Relaxed structures: Zr2FeIn

The outermost plane of In on both faces of a (110) film of Zr2FeIn was replaced by Al, Ga or Sn. The film has 16 atoms in its cell. They relaxed, at the in-plane lattice that an earlier step gave it.

A (110) film of Zr2FeIn, about 9 Å thick (on the ordered crystal's own axes), spin-polarized, relaxed in PBEsol:
16
Lattice="7.5201 0 0 0 4.4449 0 0 0 19.6673" pbc="T T F"
In 3.76 0 6.394
Zr 1.465 2.222 6.527
Zr 6.055 2.222 6.527
Fe 0 0 6.804
Zr 1.583 0 8.726
Zr 5.937 0 8.726
Fe 0 2.222 8.688
In 3.76 2.222 8.656
Zr 1.583 2.222 10.941
Zr 5.937 2.222 10.941
Fe 0 0 10.979
In 3.76 0 11.011
Fe 0 2.222 12.864
Zr 1.465 0 13.14
Zr 6.055 0 13.14
In 3.76 2.222 13.273

A (110) film of Zr2FeIn, about 9 Å thick (on the ordered crystal's own axes), spin-polarized, relaxed in r2SCAN (doubtful):
16
Lattice="7.5201 0 0 0 4.4449 0 0 0 19.6673" pbc="T T F"
In 3.76 0 6.266
Zr 1.511 2.222 6.327
Zr 6.009 2.222 6.327
Fe 0 0 6.583
In 3.76 2.222 8.599
Zr 1.605 0 8.658
Zr 5.915 0 8.658
Fe 0 2.222 8.671
Fe 0 0 10.996
Zr 1.605 2.222 11.01
Zr 5.915 2.222 11.01
In 3.76 0 11.069
Fe 0 2.222 13.084
Zr 1.511 0 13.34
Zr 6.009 0 13.34
In 3.76 2.222 13.402

A (110) film of Zr2FeIn, about 9 Å thick (on the ordered crystal's own axes), with Al for the outermost In, relaxed in PBEsol:
16
Lattice="7.5201 0 0 0 4.4449 0 0 0 19.8797" pbc="T T F"
Zr 1.48 2.222 6.643
Zr 6.04 2.222 6.643
Al 3.76 0 6.726
Fe 0 0 6.91
In 3.76 2.222 8.749
Zr 1.589 0 8.832
Zr 5.932 0 8.832
Fe 0 2.222 8.782
Zr 1.589 2.222 11.048
Zr 5.932 2.222 11.048
Fe 0 0 11.097
In 3.76 0 11.13
Fe 0 2.222 12.97
Zr 1.48 0 13.236
Zr 6.04 0 13.236
Al 3.76 2.222 13.153

A (110) film of Zr2FeIn, about 9 Å thick (on the ordered crystal's own axes), with Al for the outermost In, relaxed in r2SCAN:
16
Lattice="7.5201 0 0 0 4.4449 0 0 0 19.8797" pbc="T T F"
Zr 1.491 2.222 6.547
Zr 6.029 2.222 6.547
Al 3.76 0 6.645
Fe 0 0 6.865
In 3.76 2.222 8.708
Zr 1.595 0 8.805
Zr 5.925 0 8.805
Fe 0 2.222 8.767
Fe 0 0 11.113
Zr 1.595 2.222 11.075
Zr 5.925 2.222 11.075
In 3.76 0 11.172
Fe 0 2.222 13.014
Al 3.76 2.222 13.235
Zr 1.491 0 13.333
Zr 6.029 0 13.333

A (110) film of Zr2FeIn, about 9 Å thick (on the ordered crystal's own axes), with Ga for the outermost In, relaxed in PBEsol:
16
Lattice="7.5201 0 0 0 4.4449 0 0 0 19.8797" pbc="T T F"
Zr 1.486 2.222 6.649
Zr 6.034 2.222 6.649
Ga 3.76 0 6.747
Fe 0 0 6.915
Zr 1.591 0 8.826
Zr 5.929 0 8.826
Fe 0 2.222 8.774
In 3.76 2.222 8.767
Fe 0 0 11.105
In 3.76 0 11.112
Zr 1.591 2.222 11.054
Zr 5.929 2.222 11.054
Fe 0 2.222 12.965
Ga 3.76 2.222 13.133
Zr 1.486 0 13.231
Zr 6.034 0 13.231

A (110) film of Zr2FeIn, about 9 Å thick (on the ordered crystal's own axes), with Ga for the outermost In, relaxed in r2SCAN:
16
Lattice="7.5201 0 0 0 4.4449 0 0 0 19.8797" pbc="T T F"
Zr 1.497 2.222 6.553
Zr 6.023 2.222 6.553
Ga 3.76 0 6.661
Fe 0 0 6.871
In 3.76 2.222 8.732
Zr 1.595 0 8.797
Zr 5.925 0 8.797
Fe 0 2.222 8.757
Fe 0 0 11.123
In 3.76 0 11.148
Zr 1.595 2.222 11.082
Zr 5.925 2.222 11.082
Fe 0 2.222 13.009
Ga 3.76 2.222 13.219
Zr 1.497 0 13.327
Zr 6.023 0 13.327

A (110) film of Zr2FeIn, about 9 Å thick (on the ordered crystal's own axes), with Sn for the outermost In, relaxed in PBEsol:
16
Lattice="7.5201 0 0 0 4.4449 0 0 0 19.8797" pbc="T T F"
Sn 3.76 0 6.52
Zr 1.469 2.222 6.612
Zr 6.051 2.222 6.612
Fe 0 0 6.895
Zr 1.572 0 8.822
Zr 5.948 0 8.822
Fe 0 2.222 8.795
In 3.76 2.222 8.793
Fe 0 0 11.084
In 3.76 0 11.087
Zr 1.572 2.222 11.057
Zr 5.948 2.222 11.057
Fe 0 2.222 12.984
Zr 1.469 0 13.268
Zr 6.051 0 13.268
Sn 3.76 2.222 13.36

A (110) film of Zr2FeIn, about 9 Å thick (on the ordered crystal's own axes), with Sn for the outermost In, relaxed in r2SCAN:
16
Lattice="7.5201 0 0 0 4.4449 0 0 0 19.8797" pbc="T T F"
Sn 3.76 0 6.439
Zr 1.48 2.222 6.525
Zr 6.04 2.222 6.525
Fe 0 0 6.858
Zr 1.579 0 8.793
Zr 5.941 0 8.793
Fe 0 2.222 8.782
In 3.76 2.222 8.772
Fe 0 0 11.097
In 3.76 0 11.107
Zr 1.579 2.222 11.087
Zr 5.941 2.222 11.087
Fe 0 2.222 13.022
Zr 1.48 0 13.355
Zr 6.04 0 13.355
Sn 3.76 2.222 13.441
